Relaxed structures: Fe

In pure Fe, every Fe atom was replaced by Ti, Co, Mo or Ta. Each began in the structure of Fe, and the atoms and the lattice relaxed within its symmetry.

Fe (I4/mmm), spin-polarized, relaxed in PBE (GPAW):
{"group": "I4/mmm", "cell": {"a": 2.428, "c": 3.702}, "sites": [["Fe", "2a", 0, 0, 0]]}

Co (Fm-3m), relaxed in PBE (GPAW) (doubtful):
{"group": "Fm-3m", "cell": {"a": 3.46}, "sites": [["Co", "4a", 0, 0, 0]]}

Co (Fm-3m), relaxed in LDA (VASP) (doubtful):
{"group": "Fm-3m", "cell": {"a": 3.372}, "sites": [["Co", "4a", 0, 0, 0]]}

Mo (I4/mmm), unstable to distortion according to a learned potential, relaxed in PBE (GPAW):
{"group": "I4/mmm", "cell": {"a": 2.639, "c": 4.626}, "sites": [["Mo", "2a", 0, 0, 0]]}

Mo (I4/mmm), unstable to distortion according to a learned potential, relaxed in LDA (VASP):
{"group": "I4/mmm", "cell": {"a": 2.596, "c": 4.582}, "sites": [["Mo", "2a", 0, 0, 0]]}

Ta (I4/mmm), unstable to distortion according to a learned potential, relaxed in PBE (GPAW):
{"group": "I4/mmm", "cell": {"a": 2.798, "c": 4.76}, "sites": [["Ta", "2a", 0, 0, 0]]}

Ta (I4/mmm), unstable to distortion according to a learned potential, relaxed in LDA (VASP):
{"group": "I4/mmm", "cell": {"a": 2.729, "c": 4.729}, "sites": [["Ta", "2a", 0, 0, 0]]}

Ta (I4/mmm), unstable to distortion according to a learned potential, relaxed in r2SCAN (VASP):
{"group": "I4/mmm", "cell": {"a": 2.778, "c": 4.781}, "sites": [["Ta", "2a", 0, 0, 0]]}
